Computed properties of Ti2NbMoC4 (R3m)

This crystal was modelled from Hf2NbMoC4 (R3m; itself made from Zr2NbMoC4 by substitution) by replacing Hf by Ti.

PBE: plane-wave DFT (VASP), gave the structure
PET-OMat-S: machine-learned potential, relaxed for itself

Computing times, on virtual CPUs of a shared server
Method | k-points | One run
PBE (VASP) | 13×13×13 | 4.1 min on 2 CPUs
PET-OMat-S | n/a | under 1 s on 1 CPU
One run is the wall time to compute the 8-atom cell from scratch, at fixed geometry with those k-points, plus any analysis of its bands, orbitals and charges, which differs between methods.

The density of states is a broadened average over interpolated bands, and can be 20% or more from the value at the Fermi level itself. The formation energy's elemental references include diamond-cubic C.

The crystal is trigonal (R3m). Its primitive cell in fractional coordinates:
a, b, c = 3.096, 3.096, 10.28 Å; α, β, γ = 90°, 98.66°, 120°
C 0.5011 0.2506 0.7517
C 0.0032 0.5016 0.5047
C 0.9982 0.9991 0.9973
C 0.4974 0.7487 0.2461
Nb 0.2508 0.1254 0.3762
Mo 0.7476 0.3738 0.1215
Ti 0.7526 0.8763 0.6289
Ti 0.2491 0.6246 0.8737

At 0 K, PET-OMat-S finds it unstable, with imaginary vibration in a supercell of 32 atoms (down to 132i cm⁻¹).

Formation energy (eV/atom): PBE gives −0.605, PET-OMat-S gives −0.576
Volume per atom (Å³): PBE gives 10.50, PET-OMat-S gives 10.56
Bulk modulus (GPa): PET-OMat-S gives 280
Density of states at E_F (states/eV per atom): PBE gives 0.39

It has no band gap in PBE, and the states at the Fermi level are mainly Mo d, Ti d and Nb d.